Relaxed structures: SnGeTe2

Films of SnGeTe2 with (11-20) faces were cut to different thicknesses. Each has the bulk's composition, and bare surfaces. Indices refer to the conventional cell of the ordered crystal (R3m). On the cubic axes of the simpler crystal in which Sn and Ge aren't told apart, (11-20) is of the type {110}. The in-plane lattice was held at the bulk's, and all atoms relaxed.

SnGeTe2 (R3m), relaxed in PBEsol:
{"group": "R3m", "cell": {"a": 4.296, "c": 42.895}, "sites": [["Ge", "3a", 0, 0, 0.2535], ["Ge", "3a", 0, 0, 0.9977], ["Sn", "3a", 0, 0, 0.5035], ["Sn", "3a", 0, 0, 0.7477], ["Te", "3a", 0, 0, 0.1296], ["Te", "3a", 0, 0, 0.3738], ["Te", "3a", 0, 0, 0.6298], ["Te", "3a", 0, 0, 0.8855]]}

The (11-20) surface of SnGeTe2 (R3m), 4.3 Å film, relaxed in PBEsol:
16
Lattice="14.5108 0 0 -1.2717 7.3309 0 0 0 15.1479" pbc="T T F"
Te 12.607 1.008 6.446
Te 4.356 4.451 6.446
Te 0.59 6.396 6.413
Te 8.481 2.73 6.495
Sn 9.924 5.525 6.748
Sn 5.768 7.266 6.749
Ge 3.099 1.766 6.947
Ge 13.864 3.694 6.947
Ge 14.5 0.028 8.201
Ge 2.463 5.431 8.201
Sn 10.56 1.859 8.399
Sn 6.403 3.601 8.399
Te 4.992 0.785 8.702
Te 1.226 2.731 8.735
Te 11.971 4.674 8.702
Te 7.846 6.395 8.653

The (11-20) surface of SnGeTe2 (R3m), 6.4 Å film, relaxed in PBEsol:
24
Lattice="14.5108 0 0 -1.2717 7.3309 0 0 0 17.2958" pbc="T T F"
Te 8.363 2.585 6.482
Sn 10.052 5.707 6.464
Sn 7.26 0.053 6.592
Te 12.521 0.869 6.562
Te 4.258 4.334 6.573
Ge -0.605 3.986 6.745
Te 0.526 6.284 6.659
Ge 3.215 2.011 6.838
Te 5.077 0.698 8.648
Sn 10.478 1.791 8.648
Te 1.103 2.693 8.648
Sn 6.439 3.51 8.648
Te 11.845 4.599 8.648
Ge 2.431 5.348 8.648
Te 7.954 6.248 8.648
Ge 13.08 7.302 8.648
Ge 3.215 2.011 10.458
Ge -0.605 3.986 10.551
Te 0.526 6.284 10.637
Sn 7.26 0.053 10.704
Te 12.521 0.869 10.734
Te 4.258 4.334 10.722
Te 8.363 2.585 10.814
Sn 10.052 5.707 10.832

The (11-20) surface of SnGeTe2 (R3m), 8.6 Å film, relaxed in PBEsol:
32
Lattice="14.5108 0 0 -1.2717 7.3309 0 0 0 19.4436" pbc="T T F"
Te 8.433 2.66 6.318
Te 12.615 0.909 6.396
Te 4.274 4.411 6.435
Te 0.552 6.325 6.492
Sn 7.089 0.018 6.671
Sn 9.996 5.579 6.673
Ge 3.123 1.893 6.904
Ge -0.603 3.782 6.908
Ge 14.486 0.069 8.275
Sn 10.546 1.876 8.291
Sn 6.457 3.613 8.312
Ge 2.487 5.481 8.283
Te 7.843 6.341 8.608
Te 4.981 0.767 8.654
Te 1.19 2.687 8.729
Te 11.94 4.6 8.69
Te 0.555 6.352 10.715
Te 12.576 0.934 10.754
Te 8.479 2.676 10.836
Te 4.345 4.432 10.789
Sn 5.821 7.278 11.132
Ge 3.123 1.815 11.16
Ge 13.85 3.734 11.169
Sn 9.91 5.541 11.153
Ge 0.033 0.117 12.535
Ge 2.487 5.558 12.54
Sn 10.632 1.913 12.77
Sn 6.454 3.683 12.773
Te 4.91 0.745 13.009
Te 1.188 2.659 12.952
Te 11.979 4.574 13.048
Te 7.797 6.325 13.126

The (11-20) surface of SnGeTe2 (R3m), 10.7 Å film, relaxed in PBEsol:
40
Lattice="14.5108 0 0 -1.2717 7.3309 0 0 0 21.5915" pbc="T T F"
Te 8.387 2.62 6.415
Te 12.607 0.847 6.54
Sn 10.069 5.619 6.537
Sn 7.12 0.081 6.567
Te 4.215 4.393 6.564
Te 0.532 6.296 6.668
Ge 3.143 1.977 6.845
Ge -0.554 3.858 6.814
Sn 10.522 1.817 8.492
Sn 6.427 3.571 8.499
Te 7.863 6.299 8.511
Ge 14.439 0.002 8.554
Te 4.987 0.757 8.631
Te 11.939 4.56 8.632
Ge 2.449 5.43 8.56
Te 1.17 2.676 8.72
Sn 7.204 0.059 10.796
Te 12.497 0.874 10.796
Ge 3.253 2.013 10.796
Te 8.412 2.638 10.796
Ge -0.571 3.926 10.796
Te 4.337 4.427 10.796
Sn 9.962 5.658 10.796
Te 0.545 6.32 10.796
Te 1.17 2.676 12.871
Ge 14.439 0.002 13.037
Te 4.987 0.757 12.961
Te 11.939 4.56 12.96
Ge 2.449 5.43 13.031
Sn 10.522 1.817 13.1
Sn 6.427 3.571 13.093
Te 7.863 6.299 13.081
Ge 3.143 1.977 14.746
Ge -0.554 3.858 14.778
Te 0.532 6.296 14.923
Sn 7.12 0.081 15.025
Te 4.215 4.393 15.028
Te 12.607 0.847 15.052
Sn 10.069 5.619 15.055
Te 8.387 2.62 15.177
